Relaxed structures: CsKNb2O6

In CsKNb2O6, every K atom was replaced by Li or Na. Each began in the structure of CsKNb2O6, and the atoms and the lattice relaxed within its symmetry.

CsLiNb2O6 (P4/mmm), unstable to distortion according to a learned potential, relaxed in PBEsol (VASP):
{"group": "P4/mmm", "cell": {"a": 5.683, "c": 4.0}, "sites": [["Cs", "1c", 0.5, 0.5, 0], ["Li", "1a", 0, 0, 0], ["Nb", "2e", 0, 0.5, 0.5], ["O", "2f", 0, 0.5, 0], ["O", "4k", 0.2415, 0.2415, 0.5]]}

CsNaNb2O6 (P4/mmm), unstable to distortion according to a learned potential, relaxed in PBEsol (VASP):
{"group": "P4/mmm", "cell": {"a": 5.694, "c": 4.012}, "sites": [["Cs", "1c", 0.5, 0.5, 0], ["Na", "1a", 0, 0, 0], ["Nb", "2e", 0, 0.5, 0.5], ["O", "2f", 0, 0.5, 0], ["O", "4k", 0.2424, 0.2424, 0.5]]}
